Tetragonal Ba2HgMoO6 from first principles

Ba2HgMoO6 was built from Ba2CdMoO6 (I4/m) by replacing Cd by Hg.

HSE06: hybrid DFT (VASP), gave the structure
r2SCAN: meta-GGA DFT (VASP), relaxed for itself
CHGNet 0.3.0+D3(BJ): machine-learned potential, relaxed for itself
mBJ: DFT with a model potential (VASP), at the HSE06 geometry

Computing times, on virtual CPUs of a shared Intel Xeon server
Method | k-points | One run
HSE06 (VASP) | 3×3×3 | 4.3 min on 12 CPUs
r2SCAN (VASP) | 6×6×6 | 6.2 min on 4 CPUs
mBJ (VASP) | 6×6×6 | 21 min on 1 CPU
MGGAC (VASP) | 6×6×6 | 7.3 min on 2 CPUs
HSE12 (VASP) | 3×3×3 | 6.9 min on 8 CPUs
CHGNet 0.3.0+D3(BJ) | n/a | under 1 s on 1 CPU
One run is the wall time to compute the 10-atom cell from scratch, at fixed geometry with those k-points, plus any analysis of its bands, orbitals and charges, which differs between methods. Semilocal runs correct the energies, forces and stresses of HSE06 (VASP) and HSE12 (VASP) for a coarse k-mesh, and a single run's time leaves them out.

A machine-learned potential finds that this structure, once disturbed, distorts and gains at least 17 meV per atom. Spin-orbit coupling is left out of the properties listed below, though the crystal holds Hg. The HSE06 k-mesh is coarse, which can put its gap about 0.05 eV off.

The crystal is tetragonal (I4/m). Its primitive cell in extended XYZ format, in Å:
10
Lattice="-2.9506 -2.9506 4.2775 2.9506 2.9506 4.2775 -2.9506 2.9506 -4.2775" pbc="T T T"
O 0 0 2.369
O 0 0 6.186
O -1.901 1.358 0
O -1.05 1.592 4.277
O -1.358 4.001 0
O -1.592 -1.05 4.277
Mo 0 0 4.277
Hg 0 0 0
Ba -2.951 0 2.139
Ba 0 2.951 2.139

Band gap (eV): HSE06 gives 2.97, r2SCAN gives 1.93, mBJ gives 2.61
Formation energy (eV/atom): HSE06 gives −2.123, r2SCAN gives −2.328
Volume per atom (Å³): HSE06 gives 14.90, r2SCAN gives 15.04, CHGNet 0.3.0+D3(BJ) gives 15.37
Harmonic-mean electron mass (m_e): r2SCAN gives 0.390

In HSE06 the gap is indirect.

At 0 K, CHGNet 0.3.0+D3(BJ) finds it unstable, with imaginary vibration at the zone centre (down to 50i cm⁻¹).